Computed properties of Cu4AlGa3Te8 (C2)

This crystal was built from CuGaTe2 (I-42d) by replacing 25% of the Ga by Al in an ordered pattern.

The geometry is from r2SCAN (VASP, 500 eV cutoff) under symmetry constraints. Single-point runs followed with the hybrid HSE06 (VASP). Values from PBEsol (VASP) follow a separate relaxation.

Computing times, on virtual CPUs of a shared AMD EPYC server
Method | k-points | One run
r2SCAN (VASP) | 4×4×3 | not given
r2SCAN (GPAW) | 4×4×3 | 22 min on 8 CPUs
PBEsol (VASP) | 4×4×3 | not given
HSE06 (VASP) | 2×2×2 | not given
One run is the wall time to compute the 16-atom cell from scratch, at fixed geometry with those k-points, plus any analysis of its bands, orbitals and charges, which differs between methods.

Spin-orbit coupling is left out of the properties listed below, though the crystal holds Te.

data_Cu4AlGa3Te8
_symmetry_space_group_name_H-M 'C2'
_symmetry_Int_Tables_number 5
_cell_length_a 8.538
_cell_length_b 12.005
_cell_length_c 8.542
_cell_angle_alpha 90
_cell_angle_beta 90
_cell_angle_gamma 90
loop_
_atom_site_label
_atom_site_fract_x
_atom_site_fract_y
_atom_site_fract_z
Cu1 0 0.0006 0.5
Cu2 0 0.4993 0
Cu3 0.2499 0.2499 0.2497
Al1 0 0.5002 0.5
Ga1 0 0.9999 0
Ga2 0.2495 0.25 0.7503
Te1 0.2546 0.3755 0.495
Te2 0.2445 0.375 0.0056
Te3 0.0059 0.125 0.2554
Te4 0.4953 0.1246 0.2453

Property | Method and value
Band gap (eV) | r2SCAN gives 0.81, HSE06 gives 1.42, PBEsol gives 0.44
Formation energy (eV/atom) | r2SCAN gives −0.370, PBEsol gives −0.251
Volume per atom (Å³) | r2SCAN gives 27.36, PBEsol gives 26.84
Harmonic-mean electron mass (m_e) | r2SCAN gives 0.094, PBEsol gives 0.053

In r2SCAN the gap is direct in this ordered cell; the valence edge is mainly Te p and Cu d; the conduction edge is mainly Ga s and Te s.

The measured band gap is 1.34 eV (Benabdeslem et al., 2016; on samples of about this composition whose sites are disordered), while HSE06 gives 1.42 eV.

At 0 K, the machine-learned potential SevenNet-0 finds no imaginary vibration at the zone centre.